Relaxed structures: AlBiFe2O6

A uniaxial stress strained AlBiFe2O6 along [0001]. Positive strain is tensile. Indices refer to the conventional cell of the ordered crystal (R3). The atoms and the rest of the lattice relaxed, so that the only stress is the imposed one.

AlBiFe2O6 (R3), -0.75% uniaxial strain along [0001], spin-polarized, relaxed in PBEsol (VASP):
{"group": "R3", "cell": {"a": 5.208, "c": 13.753}, "sites": [["Al", "3a", 0, 0, 0.9822], ["Bi", "3a", 0, 0, 0.506], ["Fe", "3a", 0, 0, 0.286], ["Fe", "3a", 0, 0, 0.7727], ["O", "9b", 0.0085, 0.339, 0.0452], ["O", "9b", 0.0282, 0.5983, 0.5545]]}

AlBiFe2O6 (R3), +0.75% uniaxial strain along [0001], spin-polarized, relaxed in PBEsol (VASP):
{"group": "R3", "cell": {"a": 5.188, "c": 13.961}, "sites": [["Al", "3a", 0, 0, 0.0186], ["Bi", "3a", 0, 0, 0.4951], ["Fe", "3a", 0, 0, 0.2274], ["Fe", "3a", 0, 0, 0.7128], ["O", "9b", 0.0031, 0.3285, 0.6217], ["O", "9b", 0.0957, 0.7351, 0.7782]]}

AlBiFe2O6 (R3), +1.5% uniaxial strain along [0001], spin-polarized, relaxed in PBEsol (VASP):
{"group": "R3", "cell": {"a": 5.178, "c": 14.064}, "sites": [["Al", "3a", 0, 0, 0.981], ["Bi", "3a", 0, 0, 0.5044], ["Fe", "3a", 0, 0, 0.2878], ["Fe", "3a", 0, 0, 0.7724], ["O", "9b", 0.0076, 0.3377, 0.0448], ["O", "9b", 0.0268, 0.5983, 0.5554]]}

AlBiFe2O6 (R3), +1.5% uniaxial strain along [0001], other dimensions held, spin-polarized, relaxed in PBEsol (VASP):
{"group": "R3", "cell": {"a": 5.198, "c": 14.064}, "sites": [["Al", "3a", 0, 0, 0.9811], ["Bi", "3a", 0, 0, 0.5041], ["Fe", "3a", 0, 0, 0.2872], ["Fe", "3a", 0, 0, 0.7722], ["O", "9b", 0.0073, 0.3376, 0.0449], ["O", "9b", 0.0272, 0.5995, 0.5556]]}
